Computed properties of In3GaSn4 (Cmmm)

The starting structure is a calculated one from the Alexandria database (agm005987197).

How was it computed?
Structure relaxed by r2SCAN in the program VASP. Relaxed separately: PBEsol (VASP).

Computing times, on virtual CPUs of a shared Intel Xeon server
Method | k-points | One run
r2SCAN (VASP) | 12×12×2 | not given
r2SCAN (GPAW) | 12×12×2 | 4.3 min on 8 CPUs
PBEsol (VASP) | 12×12×2 | not given
r2SCAN-L (VASP) | 12×12×2 | not given
MS2 (VASP) | 12×12×2 | not given
One run is the wall time to compute the 8-atom cell from scratch, at fixed geometry with those k-points, plus any analysis of its bands, orbitals and charges, which differs between methods.

The density of states is a broadened average over interpolated bands, and can be 20% or more from the value at the Fermi level itself. A review of the runs doubts the density of states, as the k-mesh, or the interpolation on it, may be too coarse.

Where are the atoms?
The crystal is orthorhombic (Cmmm). Its primitive cell in JSON:
{"lattice_angstrom": [[2.4064, -2.0994, 0.0], [2.4064, 2.0994, 0.0], [0.0, 0.0, 20.566]], "species": ["Ga", "In", "In", "In", "Sn", "Sn", "Sn", "Sn"], "fractional": [[0.0, 0.0, 0.5], [0.0, 0.0, 0.0], [0.0, 0.0, 0.2584], [0.0, 0.0, 0.7416], [0.5, 0.5, 0.1287], [0.5, 0.5, 0.8713], [0.5, 0.5, 0.3902], [0.5, 0.5, 0.6098]]}

What does the calculation predict?
Property | Method and value
Formation energy (eV/atom) | r2SCAN gives 0.142, PBEsol gives 0.007
Volume per atom (Å³) | r2SCAN gives 25.97, PBEsol gives 25.17
Density of states at E_F (states/eV per atom) | r2SCAN gives 0.47, PBEsol gives 0.50

It has no band gap in r2SCAN. The machine-learned potential PET-OMAD-S has no result, as it relaxes the crystal to another structure.

What is known of its stability?
In r2SCAN it is unstable against its elements.